Relaxed structures: HfZrN2

The amount of O in strained HfZrN2 was varied, by putting it in place of one N atom in cells of 36, 16 and 8 atoms. In each cell the atoms and the lattice normal to the strained plane relaxed.

O substituting for N in HfZrN2 (P-6m2), under -1.2% of biaxial strain in the (0001) plane, 5.56% O, relaxed in PBEsol (VASP):
{"group": "R3m", "cell": {"a": 9.312, "c": 16.355}, "sites": [["Hf", "9b", 0.1086, 0.5543, 0.6092], ["Hf", "9b", 0.1108, 0.5554, 0.2777], ["Hf", "9b", 0.111, 0.222, 0.278], ["N", "3a", 0, 0, 0.1946], ["N", "3a", 0, 0, 0.3597], ["N", "3a", 0, 0, 0.5292], ["N", "3a", 0, 0, 0.6931], ["N", "3a", 0, 0, 0.8643], ["N", "18c", 0, 0.3339, 0.5292], ["N", "18c", 0.0014, 0.3347, 0.6931], ["O", "3a", 0, 0, 0.0262], ["Zr", "9b", 0.2212, 0.4423, 0.7794], ["Zr", "9b", 0.222, 0.4441, 0.1112], ["Zr", "9b", 0.2221, 0.111, 0.7776]]}

O substituting for N in HfZrN2 (P-6m2), under -1.2% of biaxial strain in the (0001) plane, 12.5% O, relaxed in PBEsol (VASP):
{"group": "P3m1", "cell": {"a": 6.208, "c": 5.464}, "sites": [["Hf", "1a", 0, 0, 0.5031], ["Hf", "3d", 0.0041, 0.502, 0.4949], ["N", "1c", "2/3", "1/3", 0.2561], ["N", "3d", 0.1665, 0.3329, 0.7459], ["N", "3d", 0.1668, 0.3336, 0.254], ["O", "1c", "2/3", "1/3", 0.745], ["Zr", "1b", "1/3", "2/3", 0.9966], ["Zr", "3d", 0.33, 0.165, 0.0048]]}

O substituting for N in HfZrN2 (P-6m2), under -1.2% of biaxial strain in the (0001) plane, 25% O, relaxed in PBEsol (VASP):
8
Lattice="1.552 2.6882 0 -3.1041 0 0 0 0 10.9982" pbc="T T T"
N 0 1.792 1.414
Hf -1.552 0.896 2.677
O 0 1.792 4.101
Zr 0 0 5.568
N 0 1.792 6.887
Hf -1.552 0.896 8.263
N 0 1.792 9.599
Zr 0 0 10.982
